Hf2ZrNbS8 (P-4m2)

Hf2ZrNbS8 was built from Hf2ZrTiO8 (P-4m2; itself made from ZrO2 by substitution) by replacing Ti by Nb, then replacing O by S.

How was it computed?
We optimised the atoms and lattice with plane-wave PBEsol in Quantum ESPRESSO, keeping the symmetry. For comparison we relaxed it with the machine-learned potential MACE-MPA-0.

Computing times, on virtual CPUs of a shared server
Method | k-points | One run
PBEsol (Quantum ESPRESSO) | 8×8×3 | 5.2 min on 8 CPUs
r2SCAN (VASP) | 8×8×3 | not given
MACE-MPA-0 | n/a | under 1 s on 1 CPU
One run is the wall time to compute the 12-atom cell from scratch, at fixed geometry with those k-points, plus any analysis of its bands, orbitals and charges, which differs between methods.

A machine-learned potential finds that this structure, once disturbed, distorts and gains at least 201 meV per atom. The formation energy's elemental references include the S8 molecule.

Where are the atoms?
The crystal is tetragonal (P-4m2). Its primitive cell in fractional coordinates:
a, b, c = 4.313, 4.313, 12.462 Å; α, β, γ = 90°, 90°, 90°
S 0 0.5 0.1505
S 0 0.5 0.4027
S 0.5 0 0.3586
S 0.5 0 0.1052
S 0 0.5 0.6414
S 0 0.5 0.8948
S 0.5 0 0.8495
S 0.5 0 0.5973
Nb 0 0 0.5
Zr 0 0 0
Hf 0.5 0.5 0.253
Hf 0.5 0.5 0.747

What does the calculation predict?
Method | Formation energy (eV/atom) | Volume per atom (Å³)
PBEsol | −1.207 | 19.32
MACE-MPA-0 | −1.126 | 20.19

It has no band gap in PBEsol, and the states at the Fermi level are mainly Nb d.

What is known of its stability?
At 0 K, MACE-MPA-0 finds it unstable, with imaginary vibration at the zone centre (down to 27i cm⁻¹).